Computed properties of Sc2MnCo2Al (C2/m)

Sc2MnCo2Al was modelled from Sc2Mn3Al (R-3m) by replacing 66.7% of the Mn by Co in an ordered pattern.

How was it computed?
PBEsol: plane-wave DFT (Quantum ESPRESSO), gave the structure
PET-OMat-S: machine-learned potential, relaxed for itself
r2SCAN: meta-GGA DFT (GPAW), at the PBEsol geometry
mBEEF: meta-GGA DFT (VASP), at the PBEsol geometry

Computing times, on virtual CPUs of a shared Intel Xeon server
Method | k-points | One run
PBEsol (Quantum ESPRESSO) | 9×9×9 | 4.1 min on 16 CPUs
r2SCAN (GPAW) | 9×9×9 | not given
mBEEF (VASP) | 9×9×9 | not given
PET-OMat-S | n/a | under 1 s on 1 CPU
PBEsol+DMFT (w2dynamics) | 8×8×8 | not given
One run is the wall time to compute the 6-atom cell from scratch, at fixed geometry with those k-points, plus any analysis of its bands, orbitals and charges, which differs between methods. DMFT's k-points and times are for primitive cells, which can have fewer atoms, and one run covers its bands and all the iterations of its loop.

The formation energy's elemental references include antiferromagnetic fcc Mn. mBEEF is a meta-GGA that was fitted to molecules, solids and adsorption together. The density of states is a broadened average over interpolated bands, and can be 20% or more from the value at the Fermi level itself. The spins were started parallel, and another order may lie lower.

What does the calculation predict?
Property | Method and value
Formation energy (eV/atom) | PBEsol gives −0.357, PET-OMat-S gives −0.380
Spin moment per atom (μB) | PBEsol gives 0.47, r2SCAN gives 0.64, mBEEF gives 0.65
Volume per atom (Å³) | PBEsol gives 14.20, PET-OMat-S gives 14.75
Bulk modulus (GPa) | PET-OMat-S gives 104
Density of states within 0.4 eV of E_F (states/eV per atom) | PBEsol gives 1.01, r2SCAN gives 0.77, mBEEF gives 0.81

It has no band gap in PBEsol. Dynamical mean-field theory (PBEsol+DMFT in w2dynamics; U = 7.3 eV and J = 0.88 eV on Co d; U = 6 eV and J = 0.76 eV on Mn d) describes the paramagnet at 600 K. Such results depend on U and J. The paramagnet is a bad metal, in which d electrons of Mn scatter too strongly to form quasiparticles, so it has no mass enhancement. It has unscreened d moments of up to 2.3 μB.

What is known of its stability?
At 0 K, PET-OMat-S finds no imaginary vibration in a supercell of 48 atoms.

Where are the atoms?
The crystal is monoclinic (C2/m). Its primitive cell in extended XYZ format, in Å:
6
Lattice="2.5139 1.3087 3.9782 -2.5139 1.3087 3.9782 0 -2.9191 4.078" pbc="T T T"
Al 0 0 0
Sc 0 -0.086 4.565
Sc 0 -0.215 7.47
Mn 0 -1.46 2.039
Co 1.257 0.654 1.989
Co -1.257 0.654 1.989